In2Sb5 (R-3m)

This crystal was built from In2Sn5 (R-3m) by replacing Sn by Si, then replacing Si by Sb.

Structure relaxed by PBEsol in the program VASP. Relaxed separately: the machine-learned potential PET-OMAD-S.

Computing times, on virtual CPUs of a shared Intel Xeon server
Method | k-points | One run
PBEsol (VASP) | 10×10×10 | 4.9 min on 1 CPU
RPA@r2SCAN (VASP) | n/a | 3.2 h on 16 CPUs
PET-OMAD-S | n/a | under 1 s on 1 CPU
One run is the wall time to compute the 7-atom cell from scratch, at fixed geometry with those k-points, plus any analysis of its bands, orbitals and charges, which differs between methods. The RPA's time for a cell covers about twenty starts of its program, on the primitive cell and several k-meshes, which count as one run.

An atom moved by 1.1 Å as the cell relaxed, so its bonds may not be those that it was built with. The cell's proportions changed by 40% as it relaxed. A machine-learned potential finds that this structure, once disturbed, distorts and gains at least 80 meV per atom. In a related crystal, the density of states at E_F still moved on a denser k-mesh. The density of states is a broadened average over interpolated bands, and can be 20% or more from the value at the Fermi level itself.

The crystal is trigonal (R-3m). Its primitive cell in POSCAR format:
In2Sb5
1.0
2.6236 4.5442 0
-2.6236 4.5442 0
0 -3.0295 7.7008
In Sb
2 5
Direct
0.1371 0.1371 0.4114
0.8629 0.8629 0.5886
0 0 0
0.2851 0.2851 0.8552
0.7149 0.7149 0.1448
0.4349 0.4349 0.3048
0.5651 0.5651 0.6952

Property | PBEsol | PET-OMAD-S
Formation energy (eV/atom) | 0.109 | 0.110
Volume per atom (Å³) | 26.23 | 26.16
Bulk modulus (GPa) | n/a | 51
Density of states at E_F (states/eV per atom) | 0.52 | n/a

It has no band gap in PBEsol, and the states at the Fermi level are mainly Sb p.

At 0 K, PET-OMAD-S finds a vibration that is very soft or unstable. In PBEsol it is unstable against its elements. The RPA's numerical error is about 5 meV per atom in a crystal with a clear gap and 15 in one without, or at times three times that, so it doesn't resolve smaller differences. In RPA@r2SCAN (VASP), at the PBEsol geometry and so with some strain energy, this crystal's formation energy from the elements is 0.151 eV/atom.